Relaxed structures: YGaAl3N5

Biaxial strain was applied to YGaAl3N5 in the (100) plane. Positive strain is tensile. Indices refer to the conventional cell of the ordered crystal (Imm2). On the tetragonal axes of the simpler crystal in which Al and Ga aren't told apart, (100) is of the type {100}. The atoms and the rest of the lattice relaxed, so that the only stress is the imposed one.

YGaAl3N5 (Imm2), relaxed in LDA (VASP):
{"group": "Imm2", "cell": {"a": 3.206, "b": 3.207, "c": 22.725}, "sites": [["Al", "2b", 0, 0.5, 0.3884], ["Al", "2b", 0, 0.5, 0.6103], ["Al", "2b", 0, 0.5, 0.7977], ["Ga", "2b", 0, 0.5, 0.2041], ["N", "2a", 0, 0, 0.0646], ["N", "2a", 0, 0, 0.2528], ["N", "2a", 0, 0, 0.4344], ["N", "2a", 0, 0, 0.6555], ["N", "2a", 0, 0, 0.8428], ["Y", "2b", 0, 0.5, 0.9995]]}

YGaAl3N5 (Imm2), +0.5% biaxial strain in the (100) plane, relaxed in r2SCAN (our DFT code):
{"group": "Imm2", "cell": {"a": 3.22, "b": 3.245, "c": 23.028}, "sites": [["Al", "2a", 0, 0, 0.3882], ["Al", "2a", 0, 0, 0.6106], ["Al", "2a", 0, 0, 0.7978], ["Ga", "2a", 0, 0, 0.2043], ["N", "2b", 0, 0.5, 0.0647], ["N", "2b", 0, 0.5, 0.253], ["N", "2b", 0, 0.5, 0.4339], ["N", "2b", 0, 0.5, 0.6553], ["N", "2b", 0, 0.5, 0.8426], ["Y", "2a", 0, 0, 0.9996]]}

YGaAl3N5 (Imm2), +0.5% biaxial strain in the (100) plane, relaxed in PBEsol (our DFT code):
{"group": "Imm2", "cell": {"a": 3.221, "b": 3.247, "c": 22.972}, "sites": [["Al", "2a", 0, 0, 0.3886], ["Al", "2a", 0, 0, 0.6103], ["Al", "2a", 0, 0, 0.7979], ["Ga", "2a", 0, 0, 0.2042], ["N", "2b", 0, 0.5, 0.0642], ["N", "2b", 0, 0.5, 0.2529], ["N", "2b", 0, 0.5, 0.4344], ["N", "2b", 0, 0.5, 0.6552], ["N", "2b", 0, 0.5, 0.8428], ["Y", "2a", 0, 0, 0.9996]]}

YGaAl3N5 (Imm2), +0.5% biaxial strain in the (100) plane, relaxed in LDA (VASP):
{"group": "Imm2", "cell": {"a": 3.197, "b": 3.223, "c": 22.838}, "sites": [["Al", "2a", 0, 0, 0.3886], ["Al", "2a", 0, 0, 0.6104], ["Al", "2a", 0, 0, 0.7978], ["Ga", "2a", 0, 0, 0.2042], ["N", "2b", 0, 0.5, 0.0643], ["N", "2b", 0, 0.5, 0.2527], ["N", "2b", 0, 0.5, 0.4344], ["N", "2b", 0, 0.5, 0.6553], ["N", "2b", 0, 0.5, 0.8427], ["Y", "2a", 0, 0, 0.9996]]}

YGaAl3N5 (Imm2), +1% biaxial strain in the (100) plane, relaxed in r2SCAN (our DFT code):
{"group": "Imm2", "cell": {"a": 3.211, "b": 3.261, "c": 23.142}, "sites": [["Al", "2b", 0, 0.5, 0.3883], ["Al", "2b", 0, 0.5, 0.6106], ["Al", "2b", 0, 0.5, 0.7978], ["Ga", "2b", 0, 0.5, 0.2044], ["N", "2a", 0, 0, 0.0645], ["N", "2a", 0, 0, 0.2529], ["N", "2a", 0, 0, 0.4339], ["N", "2a", 0, 0, 0.6552], ["N", "2a", 0, 0, 0.8426], ["Y", "2b", 0, 0.5, 0.9997]]}

YGaAl3N5 (Imm2), +1% biaxial strain in the (100) plane, relaxed in PBEsol (our DFT code):
{"group": "Imm2", "cell": {"a": 3.212, "b": 3.264, "c": 23.086}, "sites": [["Al", "2a", 0, 0, 0.3887], ["Al", "2a", 0, 0, 0.6103], ["Al", "2a", 0, 0, 0.798], ["Ga", "2a", 0, 0, 0.2043], ["N", "2b", 0, 0.5, 0.064], ["N", "2b", 0, 0.5, 0.2528], ["N", "2b", 0, 0.5, 0.4345], ["N", "2b", 0, 0.5, 0.655], ["N", "2b", 0, 0.5, 0.8427], ["Y", "2a", 0, 0, 0.9997]]}

YGaAl3N5 (Imm2), +1% biaxial strain in the (100) plane, relaxed in LDA (VASP):
{"group": "Imm2", "cell": {"a": 3.188, "b": 3.239, "c": 22.952}, "sites": [["Al", "2a", 0, 0, 0.3887], ["Al", "2a", 0, 0, 0.6104], ["Al", "2a", 0, 0, 0.7978], ["Ga", "2a", 0, 0, 0.2043], ["N", "2b", 0, 0.5, 0.0641], ["N", "2b", 0, 0.5, 0.2526], ["N", "2b", 0, 0.5, 0.4344], ["N", "2b", 0, 0.5, 0.6552], ["N", "2b", 0, 0.5, 0.8427], ["Y", "2a", 0, 0, 0.9998]]}

YGaAl3N5 (Imm2), +1.5% biaxial strain in the (100) plane, relaxed in r2SCAN (our DFT code):
{"group": "Imm2", "cell": {"a": 3.203, "b": 3.278, "c": 23.257}, "sites": [["Al", "2a", 0, 0, 0.3885], ["Al", "2a", 0, 0, 0.6106], ["Al", "2a", 0, 0, 0.7979], ["Ga", "2a", 0, 0, 0.2044], ["N", "2b", 0, 0.5, 0.0644], ["N", "2b", 0, 0.5, 0.2528], ["N", "2b", 0, 0.5, 0.434], ["N", "2b", 0, 0.5, 0.6551], ["N", "2b", 0, 0.5, 0.8425], ["Y", "2a", 0, 0, 0.9998]]}

YGaAl3N5 (Imm2), +1.5% biaxial strain in the (100) plane, relaxed in PBEsol (our DFT code):
{"group": "Imm2", "cell": {"a": 3.204, "b": 3.28, "c": 23.201}, "sites": [["Al", "2a", 0, 0, 0.3889], ["Al", "2a", 0, 0, 0.6103], ["Al", "2a", 0, 0, 0.798], ["Ga", "2a", 0, 0, 0.2044], ["N", "2b", 0, 0.5, 0.0638], ["N", "2b", 0, 0.5, 0.2527], ["N", "2b", 0, 0.5, 0.4345], ["N", "2b", 0, 0.5, 0.6549], ["N", "2b", 0, 0.5, 0.8427], ["Y", "2a", 0, 0, 0.9999]]}

YGaAl3N5 (Imm2), +1.5% biaxial strain in the (100) plane, relaxed in LDA (VASP):
{"group": "Imm2", "cell": {"a": 3.179, "b": 3.255, "c": 23.066}, "sites": [["Al", "2b", 0, 0.5, 0.3889], ["Al", "2b", 0, 0.5, 0.6104], ["Al", "2b", 0, 0.5, 0.7979], ["Ga", "2b", 0, 0.5, 0.2044], ["N", "2a", 0, 0, 0.064], ["N", "2a", 0, 0, 0.2525], ["N", "2a", 0, 0, 0.4344], ["N", "2a", 0, 0, 0.6551], ["N", "2a", 0, 0, 0.8426], ["Y", "2b", 0, 0.5, 0.9999]]}

YGaAl3N5 (Imm2), +1.5% biaxial strain in the (100) plane, other dimensions held, relaxed in r2SCAN (our DFT code):
{"group": "Imm2", "cell": {"a": 3.229, "b": 3.278, "c": 23.257}, "sites": [["Al", "2b", 0, 0.5, 0.3884], ["Al", "2b", 0, 0.5, 0.6105], ["Al", "2b", 0, 0.5, 0.7978], ["Ga", "2b", 0, 0.5, 0.2044], ["N", "2a", 0, 0, 0.0645], ["N", "2a", 0, 0, 0.2529], ["N", "2a", 0, 0, 0.4341], ["N", "2a", 0, 0, 0.6552], ["N", "2a", 0, 0, 0.8426], ["Y", "2b", 0, 0.5, 0.9997]]}

YGaAl3N5 (Imm2), +1.5% biaxial strain in the (100) plane, other dimensions held, relaxed in PBEsol (our DFT code):
{"group": "Imm2", "cell": {"a": 3.231, "b": 3.28, "c": 23.201}, "sites": [["Al", "2a", 0, 0, 0.3888], ["Al", "2a", 0, 0, 0.6102], ["Al", "2a", 0, 0, 0.7979], ["Ga", "2a", 0, 0, 0.2043], ["N", "2b", 0, 0.5, 0.0639], ["N", "2b", 0, 0.5, 0.2528], ["N", "2b", 0, 0.5, 0.4346], ["N", "2b", 0, 0.5, 0.655], ["N", "2b", 0, 0.5, 0.8428], ["Y", "2a", 0, 0, 0.9997]]}

YGaAl3N5 (Imm2), +1.5% biaxial strain in the (100) plane, other dimensions held, relaxed in LDA (VASP):
{"group": "Imm2", "cell": {"a": 3.206, "b": 3.255, "c": 23.066}, "sites": [["Al", "2b", 0, 0.5, 0.3888], ["Al", "2b", 0, 0.5, 0.6103], ["Al", "2b", 0, 0.5, 0.7978], ["Ga", "2b", 0, 0.5, 0.2042], ["N", "2a", 0, 0, 0.0641], ["N", "2a", 0, 0, 0.2526], ["N", "2a", 0, 0, 0.4345], ["N", "2a", 0, 0, 0.6552], ["N", "2a", 0, 0, 0.8427], ["Y", "2b", 0, 0.5, 0.9998]]}
